Relaxed structures from a DFT study of Li on Y's site in Y2O3 (Ia-3)

They can include metastable forms and reference structures, such as a clean host or a free molecule. Learned potentials proposed many of the starting structures, and made any amorphous part.

A periodic cell (LiO48Y31, charge -2), relaxed in r2SCAN:
80
Lattice="0 0 -10.6087 0 10.6087 0 10.6087 0 0" pbc="T T T"
Y 0.008 5.299 -10.604
Y 7.978 7.622 -10.59
Y 2.625 8.317 -10.606
O 3.818 1.375 -9.56
O 6.794 3.916 -9.574
O 1.502 6.667 -9.573
O 9.014 9.144 -9.455
O 1.061 3.813 -9.22
O 6.349 6.779 -9.227
O 4.294 9.112 -9.227
O 6.663 1.023 -9.122
O 9.454 1.62 -9.138
O 3.94 4.261 -9.108
O 9.237 6.305 -9.12
O 1.431 9.51 -9.081
Y 5.317 2.637 -8.312
Y 10.604 8.01 -8.339
Y 8.343 0.016 -8.008
Y 2.307 5.307 -7.962
Y 7.622 5.282 -7.971
Y 2.981 10.592 -7.979
Y 10.597 2.64 -7.619
Y 5.327 7.965 -7.615
O 1.389 1.046 -6.795
O 9.233 4.267 -6.778
O 3.941 6.347 -6.8
O 6.694 9.568 -6.794
O 4.27 1.495 -6.68
O 6.357 3.801 -6.678
O 1.048 6.798 -6.688
O 9.592 9.12 -6.661
O 6.812 6.673 -6.351
O 3.821 9.224 -6.352
O 9.137 1.382 -6.294
O 1.512 3.938 -6.335
Y 0.007 0.001 -5.297
Y 2.653 2.297 -5.304
Y 7.978 2.993 -5.286
Y 0.008 5.309 -5.302
Y 5.314 5.3 -5.306
Y 2.648 7.612 -5.314
Y 7.976 8.309 -5.312
Y 5.311 10.605 -5.311
O 6.788 1.379 -4.269
O 3.816 3.927 -4.262
O 9.117 6.678 -4.262
O 1.496 9.224 -4.285
O 1.05 1.491 -3.94
O 9.582 3.822 -3.92
O 4.266 6.794 -3.933
O 6.344 9.099 -3.943
O 3.93 1.036 -3.82
O 6.687 4.258 -3.805
O 1.388 6.349 -3.812
O 9.232 9.553 -3.812
Y 5.299 2.636 -2.997
Y 0.019 7.978 -2.972
Y 7.627 0.013 -2.641
Y 3.001 5.308 -2.642
Y 8.32 5.301 -2.641
Y 2.292 10.6 -2.611
Y 0.013 2.602 -2.277
Y 5.313 7.956 -2.304
O 9.142 1.163 -1.625
O 1.393 4.287 -1.48
O 6.68 6.333 -1.503
O 3.951 9.563 -1.496
O 6.301 1.474 -1.385
O 4.265 3.811 -1.382
O 9.57 6.796 -1.378
O 1.122 9.055 -1.419
O 1.571 1.413 -1.105
O 6.8 9.217 -1.054
O 9.127 3.951 -1.029
O 3.823 6.678 -1.045
Y 8.013 2.272 -0.017
Y 2.639 2.974 -0.01
Y 5.312 5.295 -0.002
Li 0.313 10.491 -0.048
Y 5.312 10.6 -0.001

A periodic cell (LiO48Y31), relaxed in r2SCAN:
80
Lattice="0 0 -10.6087 0 10.6087 0 10.6087 0 0" pbc="T T T"
Y 0.01 5.286 -10.6
Y 7.93 7.626 -10.596
Y 2.818 8.182 -10.596
O 1.125 9.574 -9.916
O 3.827 1.389 -9.566
O 6.817 3.911 -9.57
O 1.513 6.706 -9.54
O 8.931 9.143 -9.431
O 9.507 1.538 -9.194
O 1.053 3.826 -9.212
O 6.31 6.785 -9.228
O 4.213 9.116 -9.182
O 6.657 1.023 -9.123
O 3.95 4.287 -9.103
O 9.236 6.33 -9.102
Y 10.528 7.977 -8.418
Y 5.331 2.666 -8.324
Y 8.319 0.015 -7.983
Y 7.613 5.286 -7.958
Y 3.072 0.075 -7.948
Y 2.306 5.312 -7.942
Y 10.594 2.621 -7.641
Y 5.317 7.946 -7.583
O 1.382 0.946 -6.865
O 9.232 4.253 -6.801
O 3.921 6.363 -6.773
O 6.681 9.567 -6.782
O 4.257 1.466 -6.711
O 6.354 3.795 -6.68
O 1.031 6.834 -6.699
O 9.632 9.112 -6.682
O 9.163 1.367 -6.286
O 1.498 3.911 -6.34
O 6.814 6.675 -6.341
O 3.777 9.251 -6.337
Y 2.648 2.299 -5.308
Y 7.983 2.985 -5.29
Y 0.004 5.303 -5.326
Y 5.311 5.292 -5.307
Y 2.63 7.624 -5.279
Y 7.979 8.314 -5.33
Y 0.013 10.592 -5.272
Y 5.322 10.591 -5.282
O 6.797 1.367 -4.264
O 3.815 3.901 -4.283
O 9.146 6.708 -4.233
O 1.058 1.496 -3.965
O 1.491 9.204 -4.048
O 9.582 3.828 -3.929
O 4.252 6.783 -3.944
O 6.361 9.097 -3.947
O 3.922 1.032 -3.801
O 6.692 4.259 -3.807
O 1.362 6.346 -3.805
O 9.238 9.533 -3.804
Y 5.316 2.642 -2.999
Y 10.547 7.911 -2.979
Y 3 5.274 -2.671
Y 7.644 0.01 -2.632
Y 2.341 0.08 -2.572
Y 8.317 5.28 -2.64
Y 0.014 2.627 -2.288
Y 5.333 7.933 -2.349
O 9.2 1.112 -1.558
O 1.383 4.326 -1.477
O 6.692 6.332 -1.514
O 3.923 9.506 -1.491
O 6.318 1.468 -1.381
O 4.27 3.797 -1.393
O 9.579 6.812 -1.354
O 1.601 1.509 -1.16
O 3.857 6.626 -1.082
O 6.776 9.218 -1.064
O 9.127 3.947 -1.025
O 1.016 9.242 -0.813
Y 5.322 0.008 -0.014
Li 10.386 0.283 -0.033
Y 8.008 2.271 -0.01
Y 2.643 3.01 -0.005
Y 5.341 5.257 -0.021

A periodic cell (LiO48Y31, charge +2), relaxed in r2SCAN:
80
Lattice="0 0 -10.6087 0 10.6087 0 10.6087 0 0" pbc="T T T"
Y 0.009 5.281 -10.591
Y 7.972 7.644 -10.578
Y 8.026 2.299 -10.53
Y 2.681 3.017 -10.54
Y 2.8 8.237 -10.438
Li 10.482 10.511 -9.834
O 3.783 1.352 -9.624
O 6.833 3.889 -9.578
O 1.51 6.641 -9.59
O 9.066 9.188 -9.462
O 9.522 1.491 -9.166
O 1.058 3.798 -9.232
O 9.242 6.306 -9.152
O 6.346 6.77 -9.237
O 4.344 9.105 -9.213
O 1.432 9.47 -9.17
O 6.66 1.021 -9.123
O 3.922 4.234 -9.143
Y 5.317 2.632 -8.309
Y 10.606 7.959 -8.329
Y 7.629 5.287 -7.972
Y 2.971 10.587 -7.974
Y 2.311 5.297 -7.95
Y 8.3 10.595 -7.949
Y 0.001 2.61 -7.628
Y 5.338 7.925 -7.589
O 1.39 1.005 -6.793
O 9.238 4.231 -6.83
O 3.934 6.332 -6.792
O 6.687 9.543 -6.784
O 4.269 1.473 -6.714
O 6.345 3.79 -6.7
O 1.064 6.803 -6.691
O 9.605 9.102 -6.647
O 1.511 3.918 -6.356
O 9.149 1.353 -6.293
O 6.82 6.658 -6.346
O 3.792 9.221 -6.335
Y 2.689 2.328 -5.357
Y 0.005 5.293 -5.39
Y 7.958 2.979 -5.342
Y 5.32 5.283 -5.314
Y 2.671 7.587 -5.299
Y 7.951 8.294 -5.34
Y 0 10.602 -5.304
Y 5.321 10.6 -5.347
O 6.819 1.346 -4.271
O 3.854 3.894 -4.253
O 9.125 6.674 -4.276
O 1.507 9.185 -4.074
O 9.559 3.846 -3.982
O 1.107 1.52 -3.94
O 4.266 6.77 -3.921
O 6.338 9.107 -3.921
O 3.968 1.033 -3.81
O 6.706 4.245 -3.818
O 1.37 6.285 -3.82
O 9.233 9.524 -3.8
Y 10.528 7.838 -3.11
Y 5.375 2.645 -2.991
Y 2.395 0.06 -2.77
Y 3.034 5.27 -2.661
Y 8.275 5.296 -2.662
Y 7.587 10.521 -2.707
Y 0.041 2.813 -2.45
Y 5.28 7.927 -2.3
O 9.519 0.966 -1.59
O 1.428 4.192 -1.496
O 6.701 6.348 -1.51
O 6.517 1.465 -1.394
O 4.281 3.746 -1.369
O 9.648 6.854 -1.377
O 3.747 9.52 -1.442
O 0.134 0.257 -1.166
O 1.263 1.238 -1.082
O 9.139 3.887 -1.112
O 6.748 9.214 -1.069
O 3.84 6.641 -1.026
Y 5.34 0.018 -0.006
Y 5.356 5.269 -0.021

A periodic cell (LiO48Y31, charge -1, atomic moments summing to 0.9 μB), relaxed in r2SCAN:
80
Lattice="0 0 -10.6087 0 10.6087 0 10.6087 0 0" pbc="T T T"
Y 7.997 2.281 -10.608
Y 0.017 5.308 -10.605
O 3.819 1.372 -9.567
O 6.803 3.913 -9.578
O 1.506 6.667 -9.575
O 8.999 9.14 -9.437
O 1.054 3.809 -9.224
O 6.35 6.775 -9.232
O 4.299 9.111 -9.232
O 6.669 1.024 -9.117
O 9.464 1.584 -9.145
O 3.936 4.254 -9.11
O 9.241 6.334 -9.116
O 1.428 9.521 -9.095
Y 5.314 2.638 -8.309
Y 0.028 8.006 -8.33
Y 8.324 0.016 -7.97
Y 2.313 5.306 -7.963
Y 7.621 5.288 -7.964
Y 2.987 10.593 -7.977
Y 0.011 2.645 -7.613
Y 5.322 7.957 -7.614
O 1.394 1.042 -6.795
O 9.242 4.266 -6.79
O 3.942 6.34 -6.799
O 6.695 9.565 -6.791
O 4.272 1.494 -6.684
O 6.361 3.801 -6.683
O 1.051 6.801 -6.691
O 9.591 9.116 -6.665
O 6.815 6.674 -6.351
O 3.822 9.222 -6.354
O 9.141 1.384 -6.308
O 1.512 3.933 -6.339
Y 0.015 0 -5.3
Y 2.661 2.295 -5.303
Y 7.977 2.997 -5.292
Y 0.009 5.313 -5.303
Y 5.318 5.299 -5.305
Y 2.654 7.611 -5.313
Y 7.975 8.3 -5.308
Y 5.306 10.604 -5.311
O 6.795 1.374 -4.273
O 3.82 3.925 -4.265
O 9.122 6.681 -4.262
O 1.499 9.227 -4.281
O 1.049 1.494 -3.937
O 9.588 3.821 -3.92
O 4.272 6.794 -3.933
O 6.348 9.097 -3.939
O 3.93 1.032 -3.815
O 6.694 4.256 -3.807
O 1.393 6.346 -3.811
O 9.238 9.562 -3.807
Y 5.303 2.638 -3.004
Y 0.025 7.974 -2.97
Y 8.323 5.301 -2.65
Y 7.613 10.598 -2.661
Y 3.01 5.307 -2.646
Y 2.294 10.6 -2.614
Y 0.037 2.632 -2.287
Y 5.311 7.949 -2.308
O 9.147 1.171 -1.618
O 1.397 4.286 -1.479
O 6.684 6.329 -1.504
O 3.958 9.566 -1.499
O 6.336 1.475 -1.389
O 4.267 3.798 -1.382
O 9.573 6.791 -1.379
O 1.119 9.065 -1.409
O 1.537 1.395 -1.084
O 9.129 3.94 -1.027
O 3.827 6.676 -1.043
O 6.811 9.218 -1.05
Li 0.435 10.494 -0.064
Y 2.641 2.97 -0.008
Y 5.307 5.288 -0.004
Y 7.96 7.601 -0.006
Y 2.637 8.315 -0.002
Y 5.312 10.601 0.001

A periodic cell (LiO48Y31, charge +1, atomic moments summing to 0.9 μB), relaxed in r2SCAN:
80
Lattice="0 0 -10.6087 0 10.6087 0 10.6087 0 0" pbc="T T T"
Y 5.302 0.01 -10.607
Y 2.636 2.994 -10.599
Y 0.006 5.292 -10.607
Y 7.943 7.619 -10.607
O 0.772 9.531 -10.469
O 6.811 3.913 -9.558
O 3.814 1.382 -9.537
O 1.489 6.773 -9.497
O 9.089 9.148 -9.448
O 9.527 1.552 -9.209
O 1.059 3.855 -9.21
O 6.316 6.809 -9.23
O 4.101 9.112 -9.167
O 6.665 1.013 -9.112
O 3.947 4.282 -9.099
O 9.218 6.312 -9.088
Y 5.335 2.67 -8.309
Y 10.496 7.855 -8.29
Y 8.346 0.034 -7.976
Y 3.123 0.104 -7.858
Y 2.328 5.307 -7.923
Y 7.598 5.284 -7.935
Y 10.604 2.643 -7.637
Y 5.31 7.951 -7.581
O 1.38 0.945 -6.869
O 9.234 4.263 -6.791
O 3.924 6.368 -6.759
O 6.694 9.576 -6.797
O 4.286 1.491 -6.67
O 6.352 3.798 -6.667
O 1.038 6.814 -6.659
O 9.616 9.114 -6.668
O 9.156 1.375 -6.313
O 1.508 3.907 -6.341
O 6.8 6.686 -6.338
O 3.812 9.253 -6.302
Y 2.663 2.318 -5.293
Y 7.98 2.987 -5.284
Y 0.012 5.282 -5.301
Y 5.315 5.299 -5.29
Y 2.651 7.624 -5.253
Y 7.966 8.314 -5.317
Y 0.007 10.605 -5.267
Y 5.352 10.601 -5.262
O 3.821 3.907 -4.265
O 6.817 1.371 -4.242
O 9.132 6.693 -4.25
O 1.494 9.219 -4.092
O 1.066 1.511 -3.956
O 9.58 3.824 -3.919
O 4.262 6.784 -3.912
O 6.367 9.103 -3.921
O 3.934 1.039 -3.791
O 6.695 4.263 -3.798
O 1.374 6.339 -3.792
O 9.234 9.55 -3.805
Y 5.329 2.647 -2.983
Y 10.548 7.911 -3.021
Y 3.004 5.269 -2.661
Y 7.654 0.012 -2.61
Y 2.336 0.092 -2.609
Y 8.31 5.289 -2.642
Y 0.006 2.649 -2.297
Y 5.335 7.944 -2.33
O 9.199 1.144 -1.549
O 1.387 4.304 -1.466
O 6.702 6.346 -1.497
O 3.887 9.511 -1.468
O 6.308 1.462 -1.361
O 4.265 3.789 -1.375
O 9.589 6.833 -1.35
O 1.009 9.063 -1.166
O 1.523 1.433 -1.085
O 9.126 3.966 -1.014
O 3.855 6.629 -1.049
O 6.776 9.223 -1.019
Li 10.434 0.62 -0.113
Y 7.986 2.288 -0.005
Y 5.346 5.253 -0.01
Y 2.802 8.148 -0.009

A periodic cell (LiO48Y31, charge +3, atomic moments summing to 0.9 μB), relaxed in r2SCAN:
80
Lattice="0 0 -10.6087 0 10.6087 0 10.6087 0 0" pbc="T T T"
Y 0.009 5.284 -10.595
Y 8.015 2.302 -10.54
Y 2.675 3.01 -10.538
Y 2.821 8.224 -10.434
Li 10.561 10.528 -9.836
O 3.786 1.348 -9.627
O 6.833 3.892 -9.58
O 1.513 6.633 -9.583
O 9.067 9.222 -9.456
O 9.543 1.443 -9.18
O 1.035 3.791 -9.231
O 6.347 6.768 -9.243
O 4.355 9.11 -9.213
O 1.44 9.464 -9.173
O 6.672 1.023 -9.117
O 3.914 4.226 -9.143
O 9.239 6.385 -9.131
Y 5.311 2.635 -8.306
Y 0.068 7.951 -8.301
Y 2.328 5.288 -7.951
Y 7.615 5.291 -7.964
Y 2.985 10.587 -7.97
Y 8.266 0.036 -7.885
Y 0.014 2.614 -7.614
Y 5.327 7.923 -7.588
O 1.393 1.004 -6.79
O 9.24 4.24 -6.839
O 3.928 6.33 -6.789
O 6.687 9.543 -6.778
O 4.27 1.471 -6.711
O 6.346 3.795 -6.704
O 1.064 6.804 -6.686
O 9.594 9.1 -6.682
O 1.504 3.911 -6.361
O 9.156 1.36 -6.293
O 6.813 6.66 -6.344
O 3.794 9.219 -6.33
Y 0.001 5.289 -5.368
Y 2.695 2.322 -5.345
Y 7.949 2.986 -5.338
Y 5.313 5.281 -5.311
Y 2.678 7.593 -5.285
Y 7.939 8.283 -5.325
Y 0.02 10.606 -5.296
Y 5.312 10.601 -5.336
O 6.822 1.35 -4.275
O 3.847 3.895 -4.257
O 9.125 6.673 -4.277
O 1.505 9.188 -4.062
O 9.56 3.839 -3.978
O 1.101 1.512 -3.927
O 4.264 6.769 -3.915
O 6.341 9.104 -3.915
O 3.97 1.034 -3.803
O 6.705 4.249 -3.818
O 1.367 6.293 -3.815
O 9.242 9.532 -3.817
Y 10.523 7.84 -3.107
Y 5.37 2.648 -2.987
Y 2.402 0.065 -2.755
Y 3.023 5.261 -2.661
Y 8.277 5.292 -2.668
Y 7.596 10.529 -2.715
Y 0.035 2.8 -2.441
Y 5.278 7.924 -2.306
O 9.501 0.953 -1.558
O 1.415 4.185 -1.483
O 6.698 6.341 -1.509
O 6.524 1.468 -1.397
O 4.27 3.737 -1.367
O 9.641 6.857 -1.364
O 3.76 9.519 -1.437
O 0.12 0.226 -1.181
O 9.137 3.887 -1.099
O 6.775 9.218 -1.058
O 1.233 1.196 -1.046
O 3.835 6.637 -1.033
Y 5.336 0.02 -0.008
Y 5.336 5.26 -0.021
Y 7.929 7.607 -0.014

A periodic cell (LiO48Y31, charge -2), relaxed in r2SCAN:
80
Lattice="0 0 -10.6087 0 10.6087 0 10.6087 0 0" pbc="T T T"
Y 7.955 2.293 -10.607
Y 2.684 2.993 -10.607
Y 0.013 5.301 -10.607
Y 5.309 5.314 -10.594
Y 7.956 7.611 -10.601
Y 2.677 8.332 -10.556
Y 0.042 10.604 -10.576
Y 5.277 10.596 -10.552
O 3.933 1.484 -9.721
O 6.808 3.921 -9.575
O 1.507 6.666 -9.568
O 9.113 9.229 -9.565
O 4.37 8.988 -9.324
O 9.579 1.495 -9.227
O 1.048 3.809 -9.232
O 6.384 6.774 -9.222
O 6.717 1.031 -9.108
O 3.928 4.291 -9.112
O 9.251 6.343 -9.122
O 1.359 9.531 -9.13
Y 5.274 2.602 -8.31
Y 0.03 7.972 -8.306
Y 2.311 5.302 -7.956
Y 7.615 5.304 -7.956
Y 8.319 10.607 -7.955
Li 2.649 10.52 -7.908
Y 0.038 2.626 -7.604
Y 5.271 8.008 -7.606
O 1.363 1.06 -6.77
O 9.255 4.262 -6.793
O 3.927 6.325 -6.8
O 6.711 9.575 -6.802
O 6.389 3.841 -6.692
O 1.047 6.795 -6.678
O 9.575 9.108 -6.681
O 4.389 1.641 -6.573
O 9.116 1.376 -6.345
O 1.509 3.935 -6.343
O 6.806 6.688 -6.338
O 3.894 9.155 -6.233
Y 5.273 0.014 -5.362
Y 2.679 2.272 -5.354
Y 0.039 0.002 -5.328
Y 7.956 2.995 -5.314
Y 0.014 5.302 -5.304
Y 5.307 5.293 -5.321
Y 2.682 7.62 -5.309
Y 7.951 8.312 -5.303
O 3.815 3.928 -4.257
O 9.12 6.68 -4.26
O 1.493 9.22 -4.25
O 6.819 1.387 -4.25
O 1.04 1.482 -3.914
O 9.568 3.812 -3.925
O 4.278 6.784 -3.917
O 6.364 9.116 -3.92
O 3.924 1.035 -3.794
O 6.69 4.262 -3.811
O 1.376 6.345 -3.799
O 9.239 9.562 -3.811
Y 5.307 2.636 -3.004
Y 0.006 7.965 -2.995
Y 7.613 0 -2.652
Y 3.008 5.305 -2.653
Y 8.307 5.303 -2.652
Y 2.308 -0.001 -2.649
Y 0.007 2.64 -2.307
Y 5.307 7.971 -2.3
O 9.242 1.04 -1.488
O 1.375 4.265 -1.508
O 6.691 6.345 -1.494
O 3.924 9.569 -1.506
O 6.371 1.494 -1.386
O 4.28 3.831 -1.392
O 9.569 6.792 -1.379
O 1.04 9.123 -1.384
O 6.82 9.219 -1.057
O 1.493 1.387 -1.048
O 9.119 3.924 -1.044
O 3.815 6.681 -1.047

A periodic cell (LiO48Y31), relaxed in r2SCAN:
80
Lattice="0 0 -10.6087 0 10.6087 0 10.6087 0 0" pbc="T T T"
Y 5.275 0.001 -10.557
Y 10.598 0.091 -10.602
Y 5.318 5.305 -10.594
Y 7.957 7.629 -10.594
O 3.902 1.465 -9.71
O 6.783 3.926 -9.572
O 9.179 9.239 -9.564
O 1.489 6.808 -9.523
O 9.519 1.544 -9.256
O 4.248 9.065 -9.268
O 1.027 3.849 -9.248
O 6.356 6.8 -9.224
O 6.7 1.03 -9.103
O 3.906 4.294 -9.12
O 9.244 6.36 -9.085
O 1.17 10.116 -8.536
Y 5.248 2.599 -8.312
Y 10.579 7.948 -8.233
Y 8.314 0 -7.954
Y 2.299 5.307 -7.957
Y 7.587 5.303 -7.958
Li 3.143 10.592 -7.91
Y 10.576 2.662 -7.68
Y 5.247 8.005 -7.603
O 1.174 0.487 -7.371
O 9.244 4.251 -6.826
O 3.907 6.315 -6.79
O 6.698 9.575 -6.81
O 6.354 3.808 -6.688
O 1.027 6.761 -6.662
O 9.517 9.062 -6.655
O 4.236 1.538 -6.65
O 1.49 3.801 -6.393
O 9.181 1.37 -6.345
O 6.785 6.681 -6.343
O 3.887 9.158 -6.223
Y 5.275 10.607 -5.357
Y 2.764 2.342 -5.272
Y 7.956 2.98 -5.321
Y 0.009 5.277 -5.293
Y 5.32 5.306 -5.317
Y 2.678 7.614 -5.299
Y 7.922 8.281 -5.291
Y 10.598 10.515 -5.309
O 6.817 1.381 -4.264
O 3.817 3.922 -4.261
O 9.14 6.675 -4.254
O 1.486 9.209 -4.208
O 1.057 1.475 -4.056
O 9.563 3.803 -3.938
O 4.276 6.778 -3.914
O 6.361 9.127 -3.921
O 3.94 1.058 -3.778
O 6.697 4.261 -3.816
O 1.375 6.331 -3.791
O 9.254 9.559 -3.811
Y 5.34 2.645 -2.977
Y 0.01 7.946 -2.96
Y 7.609 0 -2.652
Y 3.017 5.305 -2.652
Y 8.303 5.305 -2.652
Y 2.324 0.002 -2.649
Y 0.011 2.663 -2.342
Y 5.341 7.964 -2.326
O 9.254 1.048 -1.491
O 1.373 4.282 -1.515
O 6.696 6.347 -1.488
O 3.939 9.55 -1.528
O 6.365 1.483 -1.386
O 4.278 3.836 -1.391
O 9.563 6.805 -1.365
O 1.058 9.133 -1.247
O 1.483 1.401 -1.092
O 9.139 3.932 -1.049
O 3.816 6.69 -1.043
O 6.82 9.228 -1.044
Y 7.922 2.326 -0.01
Y 2.679 2.999 -0.009
Y 0.006 5.331 -0.008
Y 2.765 8.27 -0.027

A periodic cell (LiO48Y31, charge +2), relaxed in r2SCAN:
80
Lattice="0 0 -10.6087 0 10.6087 0 10.6087 0 0" pbc="T T T"
Y 0.019 0.003 -10.593
Y 5.275 0.003 -10.591
Y 5.265 5.331 -10.607
Y 7.944 7.622 -10.598
Y 2.624 8.32 -10.583
O 3.836 1.43 -9.663
O 6.742 3.91 -9.564
O 1.475 6.691 -9.553
O 9.094 9.242 -9.54
O 1.015 3.858 -9.253
O 4.26 9.1 -9.287
O 9.554 1.512 -9.228
O 6.319 6.822 -9.219
O 6.692 1.039 -9.101
O 3.9 4.282 -9.104
O 9.198 6.338 -9.106
O 1.335 9.592 -9.127
Li 2.993 10.507 -8.749
Y 5.268 2.628 -8.404
Y 0.007 7.984 -8.301
Y 8.313 0.009 -7.955
Y 2.297 5.328 -7.979
Y 7.542 5.326 -7.984
Y 10.458 2.826 -7.706
Y 5.286 8.029 -7.702
O 3.086 0.192 -6.776
O 9.154 4.297 -6.812
O 3.884 6.511 -6.808
O 6.651 9.594 -6.755
O 6.215 3.726 -6.666
O 1.008 6.744 -6.668
O 4.096 1.324 -6.644
O 9.557 9.123 -6.639
O 9.274 1.413 -6.362
O 1.453 3.761 -6.407
O 6.758 6.683 -6.368
O 3.668 9.556 -6.278
Y 7.932 3.017 -5.299
Y 10.571 5.295 -5.286
Y 5.274 5.358 -5.324
Y 2.552 7.601 -5.277
Y 7.933 8.246 -5.314
Y 5.452 0.014 -5.154
Y 10.478 10.537 -5.166
Y 2.67 2.396 -5.142
O 9.108 6.664 -4.264
O 1.45 9.24 -4.275
O 6.86 1.383 -4.238
O 3.783 3.967 -4.248
O 1.041 1.499 -4.01
O 9.537 3.803 -3.938
O 4.216 6.847 -3.945
O 6.351 9.102 -3.91
O 3.968 1.1 -3.79
O 6.66 4.289 -3.847
O 1.361 6.35 -3.838
O 9.201 9.543 -3.782
Y 10.593 7.934 -2.96
Y 5.333 2.702 -2.936
Y 2.979 5.346 -2.617
Y 8.27 5.305 -2.639
Y 2.313 10.604 -2.636
Y 7.621 10.601 -2.562
Y 10.582 2.666 -2.307
Y 5.282 7.956 -2.28
O 9.229 1.05 -1.493
O 1.351 4.283 -1.527
O 6.659 6.34 -1.48
O 3.912 9.575 -1.517
O 6.356 1.503 -1.377
O 4.245 3.846 -1.382
O 9.535 6.809 -1.38
O 1.032 9.13 -1.399
O 1.477 1.393 -1.09
O 9.102 3.93 -1.044
O 3.786 6.7 -1.035
O 6.786 9.225 -1.033
Y 7.947 2.311 -0.008
Y 2.633 2.998 -0.015
Y 10.593 5.337 -0.019

A periodic cell (LiO48Y31, charge +4), relaxed in r2SCAN:
80
Lattice="0 0 -10.6087 0 10.6087 0 10.6087 0 0" pbc="T T T"
Y 0.01 0.01 -10.603
Y 5.265 5.327 -10.604
Y 7.947 7.621 -10.6
Y 2.618 8.301 -10.606
O 3.832 1.423 -9.665
O 6.737 3.912 -9.555
O 1.473 6.691 -9.548
O 9.107 9.245 -9.545
O 1.02 3.86 -9.256
O 4.238 9.098 -9.29
O 9.55 1.51 -9.229
O 6.317 6.834 -9.22
O 6.682 1.039 -9.097
O 3.9 4.271 -9.098
O 9.196 6.348 -9.104
O 1.339 9.582 -9.125
Li 2.966 10.531 -8.747
Y 5.271 2.631 -8.381
Y 0 7.964 -8.28
Y 2.298 5.318 -7.965
Y 7.545 5.322 -7.971
Y 8.309 0.012 -7.944
Y 10.464 2.823 -7.701
Y 5.289 8.026 -7.685
O 3.068 0.187 -6.783
O 9.156 4.297 -6.816
O 3.887 6.504 -6.806
O 6.649 9.596 -6.755
O 6.219 3.728 -6.662
O 1.011 6.746 -6.668
O 4.069 1.313 -6.649
O 9.554 9.121 -6.645
O 9.274 1.408 -6.364
O 1.454 3.767 -6.406
O 6.753 6.689 -6.374
O 3.654 9.56 -6.301
Y 7.94 3.008 -5.3
Y 10.574 5.29 -5.29
Y 5.274 5.352 -5.317
Y 2.554 7.607 -5.28
Y 7.933 8.25 -5.31
Y 5.444 0.021 -5.156
Y 10.489 10.538 -5.173
Y 2.666 2.404 -5.141
O 9.108 6.664 -4.264
O 1.459 9.241 -4.271
O 6.857 1.385 -4.233
O 3.789 3.966 -4.242
O 1.04 1.5 -4
O 9.538 3.803 -3.935
O 4.218 6.85 -3.949
O 6.353 9.111 -3.906
O 3.966 1.098 -3.789
O 6.663 4.293 -3.844
O 1.363 6.349 -3.838
O 9.208 9.544 -3.785
Y 10.591 7.935 -2.968
Y 5.33 2.703 -2.938
Y 2.983 5.343 -2.63
Y 8.273 5.306 -2.645
Y 2.321 10.601 -2.65
Y 7.628 10.6 -2.58
Y 10.584 2.666 -2.318
Y 5.286 7.956 -2.295
O 9.239 1.052 -1.489
O 1.357 4.274 -1.521
O 6.661 6.345 -1.481
O 3.92 9.573 -1.515
O 6.366 1.498 -1.375
O 4.244 3.847 -1.375
O 9.537 6.809 -1.379
O 1.031 9.133 -1.399
O 1.486 1.39 -1.08
O 9.103 3.929 -1.045
O 3.786 6.701 -1.042
O 6.791 9.226 -1.027
Y 5.287 0.007 0
Y 7.945 2.322 0
Y 2.633 3.008 -0.017
Y 10.588 5.333 -0.016

A periodic cell (LiO48Y31, charge -1, atomic moments summing to 0.8 μB), relaxed in r2SCAN:
80
Lattice="0 0 -10.6087 0 10.6087 0 10.6087 0 0" pbc="T T T"
Y 5.29 0.004 -10.578
Y 2.662 2.985 -10.599
Y 0.003 5.299 -10.603
Y 5.299 5.311 -10.602
Y 7.958 7.613 -10.605
Y 2.636 8.321 -10.587
Y 0.038 10.606 -10.58
O 3.887 1.424 -9.644
O 6.802 3.927 -9.576
O 1.499 6.668 -9.572
O 9.12 9.229 -9.568
O 4.374 8.969 -9.317
O 9.579 1.495 -9.228
O 1.045 3.807 -9.229
O 6.357 6.795 -9.221
O 6.712 1.031 -9.116
O 3.924 4.274 -9.115
O 9.236 6.345 -9.113
O 1.382 9.539 -9.135
Y 5.293 2.622 -8.333
Y 0.03 7.972 -8.306
Li 2.579 0.008 -7.969
Y 2.305 5.301 -7.955
Y 7.614 5.301 -7.955
Y 8.321 10.606 -7.955
Y 0.028 2.63 -7.603
Y 5.295 7.978 -7.569
O 1.38 1.064 -6.781
O 9.237 4.262 -6.797
O 3.925 6.324 -6.792
O 6.713 9.571 -6.797
O 6.361 3.813 -6.69
O 1.044 6.795 -6.682
O 9.579 9.107 -6.683
O 4.383 1.637 -6.586
O 9.119 1.374 -6.343
O 1.501 3.933 -6.339
O 6.804 6.675 -6.334
O 3.896 9.171 -6.256
Y 2.642 2.278 -5.329
Y 7.957 2.99 -5.307
Y 0.006 5.301 -5.306
Y 5.299 5.288 -5.307
Y 2.662 7.614 -5.31
Y 7.962 8.307 -5.3
Y 0.041 10.605 -5.334
Y 5.292 10.604 -5.335
O 6.809 1.38 -4.252
O 3.805 3.918 -4.257
O 9.117 6.678 -4.26
O 1.496 9.219 -4.257
O 1.036 1.481 -3.914
O 9.568 3.808 -3.924
O 4.267 6.785 -3.921
O 6.356 9.111 -3.922
O 3.923 1.031 -3.806
O 6.684 4.256 -3.809
O 1.377 6.341 -3.805
O 9.238 9.566 -3.816
Y 5.302 2.636 -3.001
Y 0.001 7.96 -2.999
Y 8.302 5.301 -2.651
Y 2.305 10.605 -2.652
Y 7.614 10.604 -2.65
Y 3.003 5.3 -2.649
Y 0.002 2.641 -2.303
Y 5.301 7.964 -2.302
O 9.237 1.036 -1.485
O 1.377 4.259 -1.494
O 6.683 6.345 -1.492
O 3.922 9.569 -1.493
O 6.356 1.49 -1.379
O 4.267 3.813 -1.379
O 9.567 6.793 -1.377
O 1.035 9.12 -1.39
O 1.497 1.381 -1.047
O 9.117 3.924 -1.042
O 3.806 6.684 -1.041
O 6.806 9.222 -1.048
Y 7.962 2.296 0
